Tetragonal MgSnN2 from first principles

MgSnN2 was built from MgZrN2 (I41/amd) by replacing Zr by Sn.

The geometry is from r2SCAN (our DFT code, 500 eV cutoff) under symmetry constraints. Values from the hybrid HSE06 (our DFT code) and PBEsol (our DFT code) follow a separate relaxation.

Computing times, on virtual CPUs of a shared AMD EPYC server
Method | k-points | One run
r2SCAN (our DFT code) | 12×12×12 | 81 s on 1 CPU
r2SCAN (VASP) | 12×12×12 | not given
PBEsol (our DFT code) | 12×12×12 | 38 s on 1 CPU
LAK (VASP) | 12×12×12 | not given
DD-r2SCANH (our DFT code) | 7×7×7 | 41 s on 4 CPUs
HSE06 (our DFT code) | 11×11×11 | 33 s on 12 CPUs
RPA@r2SCAN (VASP) | n/a | not given
One run is the wall time to compute the 8-atom cell from scratch, at fixed geometry with those k-points, plus any analysis of its bands, orbitals and charges, which differs between methods. One run of DD-r2SCANH (our DFT code) leaves out the run for its permittivity. The RPA's time for a cell covers about twenty starts of its program, on the primitive cell and several k-meshes, which count as one run.

The crystal is tetragonal (I41/amd). Its primitive cell in JSON:
{"lattice_angstrom": [[-2.2296, 2.2296, 4.4876], [2.2296, -2.2296, 4.4876], [2.2296, 2.2296, -4.4876]], "species": ["N", "N", "N", "N", "Mg", "Mg", "Sn", "Sn"], "fractional": [[0.7596, 0.7596, 0.0], [0.9904, 0.4904, 0.5], [0.5096, 0.0096, 0.5], [0.2404, 0.2404, 0.0], [0.25, 0.75, 0.5], [0.5, 0.5, 0.0], [0.0, 0.0, 0.0], [0.75, 0.25, 0.5]]}

Property | r2SCAN | HSE06 | PBEsol
Band gap (eV) | 2.22 | 2.94 | 1.71
Formation energy (eV/atom) | −0.412 | −0.258 | −0.375
Volume per atom (Å³) | 11.15 | 11.05 | 11.19
Bulk modulus (GPa) | n/a | 177 | 163

In r2SCAN the gap is indirect; the valence edge is mainly N p; the conduction edge is mainly N s and Sn s. In VASP, r2SCAN gives a formation energy of −0.456 eV/atom. Local-orbital PBEsol in the program SIESTA disagrees on the formation energy, giving −0.537 eV/atom.

The measured band gap is 2.3 eV (Kawamura et al., 2020; one of 2 reports; on samples of about this composition whose sites are disordered), while HSE06 gives 2.94 eV.

At 0 K, r2SCAN finds no imaginary vibration at the zone centre. The RPA's numerical error is about 5 meV per atom in a crystal with a clear gap and 15 in one without, or at times three times that, so it doesn't resolve smaller differences. In RPA@r2SCAN (VASP), at the r2SCAN geometry, this crystal's formation energy from the elements is −0.415 eV/atom.